BaSrZn4Bi4 (P4/mmm)

BaSrZn4Bi4 was derived from BaZn2Bi2 (I4/mmm) by making a 1 + 1 superlattice of Ba and Sr (100) planes (on the ordered crystal's own axes).

The geometry is from r2SCAN (VASP, 520 eV cutoff) under symmetry constraints. Single-point runs followed with the hybrid HSE06 (VASP). Values from PBEsol (GPAW) and the machine-learned potential PET-OMat-S follow a separate relaxation.

Computing times, on virtual CPUs of a shared AMD EPYC server
Method | k-points | One run
r2SCAN (VASP) | 7×7×3 | not given
r2SCAN (GPAW) | 7×7×3 | 21 min on 8 CPUs
PBEsol (GPAW) | 7×7×3 | 4.9 min on 2 CPUs
HSE06 (VASP) | 8×8×4 | not given
PET-OMat-S | n/a | under 1 s on 1 CPU
One run is the wall time to compute the 10-atom cell from scratch, at fixed geometry with those k-points, plus any analysis of its bands, orbitals and charges, which differs between methods. HSE06 (VASP) takes its exact exchange from every second k-point along each axis.

HSE06 tends to make a metal's bands too wide and its moments too large, so a GGA is often nearer to measurement. The density of states is a broadened average over interpolated bands, and can be 20% or more from the value at the Fermi level itself. A review of the runs doubts the density of states from r2SCAN (VASP) and PBEsol (GPAW), as the k-mesh, or the interpolation on it, may be too coarse.

The crystal is tetragonal (P4/mmm). Its primitive cell in extended XYZ format, in Å:
10
Lattice="0 0 5.0592 5.0592 0 0 0 10.8991 0" pbc="T T T"
Zn 0 4.232 0
Zn 2.53 9.702 2.53
Zn 0 6.667 0
Zn 2.53 1.197 2.53
Sr 0 0 0
Ba 2.53 5.45 2.53
Bi 2.53 2.681 0
Bi 0 8.218 2.53
Bi 2.53 8.218 0
Bi 0 2.681 2.53

At 0 K, PET-OMat-S finds a vibration that is very soft or unstable.

Method | Formation energy (eV/atom) | Volume per atom (Å³) | Bulk modulus (GPa) | Density of states within 0.4 eV of E_F (states/eV per atom)
r2SCAN | −0.397 | 27.90 | n/a | 0.27
HSE06 | n/a | n/a | n/a | 0.23
PBEsol | −0.351 | 26.92 | n/a | 0.30
PET-OMat-S | −0.326 | 28.78 | 42 | n/a

It has no band gap in r2SCAN. It has none in HSE06 either.